CuGaSn (I4/mmm)

CuGaSn was modelled from IrGaSn (I4/mmm) by replacing Ir by Cu.

How was it computed?
We optimised the atoms and lattice with plane-wave r2SCAN, keeping the symmetry. For comparison we relaxed it with the hybrid HSE06.

Computing times, on virtual CPUs of a shared AMD EPYC server
Method | k-points | One run
r2SCAN | 9×9×9 | 66 s on 1 CPU
r2SCAN+rVV10 | 9×9×9 | 43 s on 1 CPU
HSE06 | 7×7×7 | 39 s on 6 CPUs
HISS+SOC | 7×7×7 | 1.9 min on 16 CPUs
One run is the wall time to compute the 6-atom cell from scratch, at fixed geometry with those k-points, plus any analysis of its bands, orbitals and charges, which differs between methods.

A machine-learned potential finds that this structure, once disturbed, distorts and gains at least 58 meV per atom. The plasma energy is the unscreened one, from the bands' slopes on the Fermi surface, which was sampled on a fine grid of its own, and not on the k-mesh. It is not the plasmon's energy, which is shifted by transitions between bands. Among metals that have been measured, Drude fits to optical data mostly come within 10% of such values for simple and noble metals. They are up to about 40% lower for transition metals and their compounds, and lower still for strongly correlated ones. The mean over directions is a root mean square. The product ρλ of resistivity and mean free path follows from the Fermi surface alone, which was sampled on a fine grid of its own, and not on the k-mesh. It assumes one mean free path λ for all electrons, and gives neither ρ nor λ by itself. The smaller it is, the less resistivity a thin film's or wire's surfaces add. As a guide to real films it is rough: among metals that have been measured, fits to resistivity against thickness match it for some, and are larger for most, at times tenfold. The mean over directions is a harmonic one. HSE06 tends to make a metal's bands too wide and its moments too large, so a GGA is often nearer to measurement.

Where are the atoms?
data_CuGaSn
_symmetry_space_group_name_H-M 'I4/mmm'
_symmetry_Int_Tables_number 139
_cell_length_a 4.431
_cell_length_b 4.431
_cell_length_c 11.862
_cell_angle_alpha 90
_cell_angle_beta 90
_cell_angle_gamma 90
loop_
_atom_site_label
_atom_site_fract_x
_atom_site_fract_y
_atom_site_fract_z
Ga1 0 0.5 0
Sn1 0 0.5 0.25
Cu1 0 0 0.1084

What does the calculation predict?
Formation energy (eV/atom): r2SCAN gives 0.093, HSE06 gives 0.057
Volume per atom (Å³): r2SCAN gives 19.41, HSE06 gives 19.82
Drude plasma energy (mean over directions), in eV: r2SCAN gives 7.94
Resistivity times mean free path, ρλ (mean over directions), in 10⁻¹⁶ Ω m²: r2SCAN gives 9.1

It has no band gap in r2SCAN. It has none in HSE06 or HISS+SOC either.

What is known of its stability?
At 0 K, PBEsol in a DFT program finds it unstable, with imaginary vibration at the zone centre (down to 47i cm⁻¹). In r2SCAN it is unstable against its elements.